Magnetic moments of Na3Ni2F7 (I4/mmm)

The starting structure is that of K3Co2F7 (I4/mmm), with Co replaced by Ni, and K replaced by Na.

VASP relaxed the atoms and the lattice in PBE+U, with PBE PAW potentials (F, Na_pv, Ni_pv), a 520 eV cutoff, Gaussian smearing of 0.05 eV, U = 6.2 eV on Ni d and 4×4×4 k-points along the computed cell's own vectors. r2SCAN was run once at that geometry, with no U, from the same starting spins. The spins are collinear and spin–orbit coupling is left out, so no moment has an orbital part. An atom's moment is the part within a sphere round it, so the atoms' moments needn't add up to the cell's. In a test, such moments on V to Ni lay typically 0.2 to 0.4 μB from measured ordered moments. In a test, a search of spin orders like the one below ended with antiparallel spins for three in four known antiferromagnets, and with parallel ones for seven in eight ferromagnets.

Computing times, on virtual CPUs of a shared Intel Xeon server
Method | k-points | Work | Runs | Total CPU time
PBE+U (VASP) | 4×4×4 | 1 cell of 24 atoms, relaxed | 8 | 3.6 h
r2SCAN (VASP) | 4×4×4 | 1 cell of 24 atoms, fixed geometry | 1 | 91 min
A total includes any relaxation, mostly from another method's geometry, and further runs for band edges, spin states, other properties or references, whose cells and meshes can differ.

A machine-learned potential finds that the relaxed structure, once disturbed, distorts and gains about 45 meV per atom or more. The PBE+U formation energy is against the pure elements, each relaxed by the same method but with no U on Ni. It includes the fitted corrections of Wang et al. (2021) that the Materials Project uses: −0.462 eV for each F and −2.541 eV for each Ni. In a test on known compounds, such values lay typically 0.05 eV per atom from measured enthalpies, and over 0.18 in one case of ten. It doesn't show whether the crystal is stable against other compounds.

The crystal is tetragonal (I4/mmm). Its 24-atom cell in POSCAR format:
Na3Ni2F7
1.0
3.9788 3.9788 0
-3.9788 3.9788 0
-1.9894 1.9894 9.8307
F Na Ni
14 6 4
Direct
0.75 0.15 0.2001
0.5 0.7028 0.5945
0.75 0.85 0.7999
0.25 0.85 0.7999
0 0 0
0.5 0.2972 0.4055
0.25 0.15 0.2001
0.25 0.65 0.2001
0 0.2028 0.5945
0.25 0.35 0.7999
0.75 0.35 0.7999
0.5 0.5 0
0 0.7972 0.4055
0.75 0.65 0.2001
0.5 0.8145 0.3711
0.5 0 0
0.5 0.1855 0.6289
0 0.3145 0.3711
0 0.5 0
0 0.6855 0.6289
0.5 0.3978 0.2044
0.5 0.6022 0.7956
0 0.8978 0.2044
0 0.1022 0.7956

Spin moments in μB, in the same order of atoms:
PBE+U: 0.00 −0.03 0.00 0.00 0.00 0.03 0.00 0.00 0.03 0.00 0.00 0.00 −0.03 0.00 0.00 0.00 0.00 0.00 0.00 0.00 1.82 −1.82 −1.82 1.82
r2SCAN: 0.00 −0.04 0.00 0.00 0.00 0.04 0.00 0.00 0.04 0.00 0.00 0.00 −0.04 0.00 0.00 0.00 0.00 0.00 0.00 0.00 1.72 −1.72 −1.72 1.72

Net spin moment of the 24-atom cell: PBE+U gives 0.00 μB, r2SCAN gives 0.00 μB
Formation energy: PBE+U gives −2.632 eV/atom
Volume: PBE+U gives 12.97 Å³ per atom

In PBE+U the state given has antiparallel spins that cancel, and a gap at the computed k-points. Its spins started with sizes of 3 μB on Ni. The cell was doubled to hold this order. The crystal was first relaxed from a start with parallel spins, and two other patterns of signs were then tried at that geometry. The lower lay 44 meV per atom of Ni below the first state, so it was relaxed in its turn and is the one given. The first had parallel spins, with a net moment of 8.00 μB for this cell. An order that wasn't tried may lie lower. The relaxation kept the symmetry of the atoms and their starting spins. Any distortions of under 0.02 Å were then averaged out.